Relaxed structures: LuYAl2O6

Hydrostatic pressure was applied to LuYAl2O6. The atoms and the lattice relaxed at each pressure.

LuYAl2O6 (R32), unstable to distortion according to a learned potential, relaxed in r2SCAN (VASP):
{"group": "R32", "cell": {"a": 5.244, "c": 12.581}, "sites": [["Al", "6c", 0, 0, 0.25], ["Lu", "3a", 0, 0, 0], ["O", "9d", 0, 0.4198, 0], ["O", "9e", 0, 0.5744, 0.5], ["Y", "3b", 0, 0, 0.5]]}

LuYAl2O6 (R32), unstable to distortion according to a learned potential, relaxed in MS2 (VASP):
{"group": "R32", "cell": {"a": 5.233, "c": 12.552}, "sites": [["Al", "6c", 0, 0, 0.2499], ["Lu", "3a", 0, 0, 0], ["O", "9d", 0, 0.4184, 0], ["O", "9e", 0, 0.5747, 0.5], ["Y", "3b", 0, 0, 0.5]]}

LuYAl2O6 (R32), at 1.5 GPa, relaxed in r2SCAN (VASP):
{"group": "R32", "cell": {"a": 5.233, "c": 12.546}, "sites": [["Al", "6c", 0, 0, 0.25], ["Lu", "3a", 0, 0, 0], ["O", "9d", 0, 0.4202, 0], ["O", "9e", 0, 0.574, 0.5], ["Y", "3b", 0, 0, 0.5]]}

LuYAl2O6 (R32), at 1.5 GPa, relaxed in PBE (VASP):
{"group": "R32", "cell": {"a": 5.281, "c": 12.67}, "sites": [["Al", "6c", 0, 0, 0.25], ["Lu", "3a", 0, 0, 0], ["O", "9d", 0, 0.4177, 0], ["O", "9e", 0, 0.5772, 0.5], ["Y", "3b", 0, 0, 0.5]]}

LuYAl2O6 (R32), at 3 GPa, relaxed in r2SCAN (VASP):
{"group": "R32", "cell": {"a": 5.223, "c": 12.513}, "sites": [["Al", "6c", 0, 0, 0.25], ["Lu", "3a", 0, 0, 0], ["O", "9d", 0, 0.4206, 0], ["O", "9e", 0, 0.5736, 0.5], ["Y", "3b", 0, 0, 0.5]]}

LuYAl2O6 (R32), at 3 GPa, relaxed in PBE (VASP):
{"group": "R32", "cell": {"a": 5.269, "c": 12.632}, "sites": [["Al", "6c", 0, 0, 0.25], ["Lu", "3a", 0, 0, 0], ["O", "9d", 0, 0.4182, 0], ["O", "9e", 0, 0.5768, 0.5], ["Y", "3b", 0, 0, 0.5]]}

LuYAl2O6 (R32), at 6 GPa, relaxed in r2SCAN (VASP):
{"group": "R32", "cell": {"a": 5.203, "c": 12.449}, "sites": [["Al", "6c", 0, 0, 0.25], ["Lu", "3a", 0, 0, 0], ["O", "9d", 0, 0.4213, 0], ["O", "9e", 0, 0.573, 0.5], ["Y", "3b", 0, 0, 0.5]]}

LuYAl2O6 (R32), at 6 GPa, relaxed in PBE (VASP):
{"group": "R32", "cell": {"a": 5.247, "c": 12.56}, "sites": [["Al", "6c", 0, 0, 0.25], ["Lu", "3a", 0, 0, 0], ["O", "9d", 0, 0.419, 0], ["O", "9e", 0, 0.576, 0.5], ["Y", "3b", 0, 0, 0.5]]}

LuYAl2O6 (R32), at 6 GPa, relaxed in MS2 (VASP):
{"group": "R32", "cell": {"a": 5.192, "c": 12.415}, "sites": [["Al", "6c", 0, 0, 0.2499], ["Lu", "3a", 0, 0, 0], ["O", "9d", 0, 0.4199, 0], ["O", "9e", 0, 0.5734, 0.5], ["Y", "3b", 0, 0, 0.5]]}
